Relaxed structures: Ti2SiGe

Hydrostatic pressure was applied to Ti2SiGe. The atoms and the lattice relaxed at each pressure.

Ti2SiGe (Pmmm), at 5 GPa, relaxed in PBEsol (VASP):
{"group": "Pmmm", "cell": {"a": 3.596, "b": 3.745, "c": 4.255}, "sites": [["Ge", "1f", 0.5, 0.5, 0], ["Si", "1g", 0, 0.5, 0.5], ["Ti", "1a", 0, 0, 0], ["Ti", "1d", 0.5, 0, 0.5]]}

Ti2SiGe (Pmmm), at 10 GPa, relaxed in PBEsol (VASP):
{"group": "Pmmm", "cell": {"a": 3.568, "b": 3.726, "c": 4.176}, "sites": [["Ge", "1f", 0.5, 0.5, 0], ["Si", "1g", 0, 0.5, 0.5], ["Ti", "1a", 0, 0, 0], ["Ti", "1d", 0.5, 0, 0.5]]}

Ti2SiGe (Pmmm), at 20 GPa, relaxed in PBEsol (VASP):
{"group": "Pmmm", "cell": {"a": 3.525, "b": 3.694, "c": 4.039}, "sites": [["Ge", "1f", 0.5, 0.5, 0], ["Si", "1g", 0, 0.5, 0.5], ["Ti", "1a", 0, 0, 0], ["Ti", "1d", 0.5, 0, 0.5]]}
